Relaxed structures: InSe

In InSe, one In atom in 16 was replaced by Sc or Ir. All runs used one cell of 32 atoms, in which the atoms and the lattice relaxed.

Sc substituting for In in InSe (P63/mmc), 1 in 16, relaxed in r2SCAN+D3(BJ):
{"group": "P3m1", "cell": {"a": 8.065, "c": 16.918}, "sites": [["In", "1a", 0, 0, 0.3126], ["In", "1c", "2/3", "1/3", 0.6679], ["In", "1c", "2/3", "1/3", 0.8323], ["In", "3d", 0.0041, 0.5021, 0.338], ["In", "3d", 0.1665, 0.333, 0.6691], ["In", "3d", 0.1672, 0.3344, 0.8338], ["In", "3d", 0.5025, 0.0049, 0.1734], ["Sc", "1a", 0, 0, 0.1348], ["Se", "1a", 0, 0, 0.5949], ["Se", "1a", 0, 0, 0.9085], ["Se", "1c", "2/3", "1/3", 0.0951], ["Se", "1c", "2/3", "1/3", 0.4085], ["Se", "3d", 0.001, 0.5005, 0.5947], ["Se", "3d", 0.1605, 0.321, 0.4052], ["Se", "3d", 0.1751, 0.3501, 0.0932], ["Se", "3d", 0.5006, 0.0013, 0.9077]]}

Sc substituting for In in InSe (P63/mmc), 1 in 16, relaxed in rVV10:
{"group": "P3m1", "cell": {"a": 8.295, "c": 16.595}, "sites": [["In", "1a", 0, 0, 0.2964], ["In", "1c", "2/3", "1/3", 0.665], ["In", "1c", "2/3", "1/3", 0.8352], ["In", "3d", 0.0044, 0.5022, 0.344], ["In", "3d", 0.1653, 0.3307, 0.6679], ["In", "3d", 0.1679, 0.3357, 0.8394], ["In", "3d", 0.5046, 0.0091, 0.1737], ["Sc", "1a", 0, 0, 0.1048], ["Se", "1a", 0, 0, 0.5908], ["Se", "1a", 0, 0, 0.9183], ["Se", "1c", "2/3", "1/3", 0.0907], ["Se", "1c", "2/3", "1/3", 0.4156], ["Se", "3d", 0.0028, 0.5014, 0.5921], ["Se", "3d", 0.1557, 0.3114, 0.4053], ["Se", "3d", 0.178, 0.356, 0.0915], ["Se", "3d", 0.5015, 0.0031, 0.9139]]}

Sc substituting for In in InSe (P63/mmc), 1 in 16, relaxed in r2SCAN+rVV10:
{"group": "P3m1", "cell": {"a": 8.057, "c": 16.9}, "sites": [["In", "1a", 0, 0, 0.3127], ["In", "1c", "2/3", "1/3", 0.6677], ["In", "1c", "2/3", "1/3", 0.8323], ["In", "3d", 0.0042, 0.5021, 0.3383], ["In", "3d", 0.1665, 0.333, 0.6689], ["In", "3d", 0.1672, 0.3345, 0.8338], ["In", "3d", 0.5024, 0.0049, 0.1735], ["Sc", "1a", 0, 0, 0.1345], ["Se", "1a", 0, 0, 0.5944], ["Se", "1a", 0, 0, 0.9088], ["Se", "1c", "2/3", "1/3", 0.0949], ["Se", "1c", "2/3", "1/3", 0.4091], ["Se", "3d", 0.001, 0.5005, 0.5941], ["Se", "3d", 0.1604, 0.3207, 0.4058], ["Se", "3d", 0.1753, 0.3506, 0.0927], ["Se", "3d", 0.5007, 0.0014, 0.9081]]}

Sc substituting for In in InSe (P63/mmc), 1 in 16, relaxed in HSE06+D3(BJ):
{"group": "P3m1", "cell": {"a": 7.998, "c": 16.293}, "sites": [["In", "1a", 0, 0, 0.3058], ["In", "1c", "2/3", "1/3", 0.6649], ["In", "1c", "2/3", "1/3", 0.8338], ["In", "3d", 0.003, 0.5015, 0.3414], ["In", "3d", 0.1655, 0.331, 0.6684], ["In", "3d", 0.167, 0.334, 0.8383], ["In", "3d", 0.5037, 0.0073, 0.1724], ["Sc", "1a", 0, 0, 0.1193], ["Se", "1a", 0, 0, 0.5906], ["Se", "1a", 0, 0, 0.9176], ["Se", "1c", "2/3", "1/3", 0.09], ["Se", "1c", "2/3", "1/3", 0.4152], ["Se", "3d", 0.0033, 0.5016, 0.5913], ["Se", "3d", 0.1575, 0.3149, 0.4072], ["Se", "3d", 0.1789, 0.3578, 0.0887], ["Se", "3d", 0.5016, 0.0033, 0.9132]]}

Ir substituting for In in InSe (P63/mmc), 1 in 16, spin-polarized, relaxed in r2SCAN+D3(BJ):
{"group": "P3m1", "cell": {"a": 8.04, "c": 16.792}, "sites": [["In", "1a", 0, 0, 0.3059], ["In", "1c", "2/3", "1/3", 0.6674], ["In", "1c", "2/3", "1/3", 0.8341], ["In", "3d", 0.1669, 0.3338, 0.6679], ["In", "3d", 0.1672, 0.3345, 0.8335], ["In", "3d", 0.5025, 0.0051, 0.3358], ["In", "3d", 0.5045, 0.009, 0.1719], ["Ir", "1a", 0, 0, 0.1494], ["Se", "1a", 0, 0, 0.5933], ["Se", "1a", 0, 0, 0.9076], ["Se", "1c", "2/3", "1/3", 0.0907], ["Se", "1c", "2/3", "1/3", 0.4143], ["Se", "3d", 0.0005, 0.5003, 0.9094], ["Se", "3d", 0.0006, 0.5003, 0.5924], ["Se", "3d", 0.1577, 0.3155, 0.3991], ["Se", "3d", 0.1608, 0.3216, 0.1026]]}

Ir substituting for In in InSe (P63/mmc), 1 in 16, spin-polarized, relaxed in rVV10:
{"group": "P3m1", "cell": {"a": 8.219, "c": 16.768}, "sites": [["In", "1a", 0, 0, 0.3076], ["In", "1c", "2/3", "1/3", 0.6657], ["In", "1c", "2/3", "1/3", 0.836], ["In", "3d", 0.1672, 0.3344, 0.6659], ["In", "3d", 0.1676, 0.3352, 0.8347], ["In", "3d", 0.5015, 0.0031, 0.3381], ["In", "3d", 0.5034, 0.0068, 0.1706], ["Ir", "1a", 0, 0, 0.1475], ["Se", "1a", 0, 0, 0.5903], ["Se", "1a", 0, 0, 0.9095], ["Se", "1c", "2/3", "1/3", 0.0892], ["Se", "1c", "2/3", "1/3", 0.4166], ["Se", "3d", 0.0003, 0.5002, 0.5888], ["Se", "3d", 0.0008, 0.5004, 0.9128], ["Se", "3d", 0.1576, 0.3153, 0.4032], ["Se", "3d", 0.1591, 0.3183, 0.0985]]}

Ir substituting for In in InSe (P63/mmc), 1 in 16, spin-polarized, relaxed in r2SCAN+rVV10:
{"group": "P3m1", "cell": {"a": 8.032, "c": 16.768}, "sites": [["In", "1a", 0, 0, 0.3057], ["In", "1c", "2/3", "1/3", 0.6673], ["In", "1c", "2/3", "1/3", 0.8342], ["In", "3d", 0.167, 0.3339, 0.6678], ["In", "3d", 0.1673, 0.3345, 0.8336], ["In", "3d", 0.5025, 0.0049, 0.336], ["In", "3d", 0.5045, 0.0089, 0.1718], ["Ir", "1a", 0, 0, 0.1491], ["Se", "1a", 0, 0, 0.5929], ["Se", "1a", 0, 0, 0.9081], ["Se", "1c", "2/3", "1/3", 0.0903], ["Se", "1c", "2/3", "1/3", 0.4147], ["Se", "3d", 0.0005, 0.5003, 0.91], ["Se", "3d", 0.0006, 0.5003, 0.5918], ["Se", "3d", 0.1576, 0.3151, 0.3996], ["Se", "3d", 0.1608, 0.3217, 0.102]]}
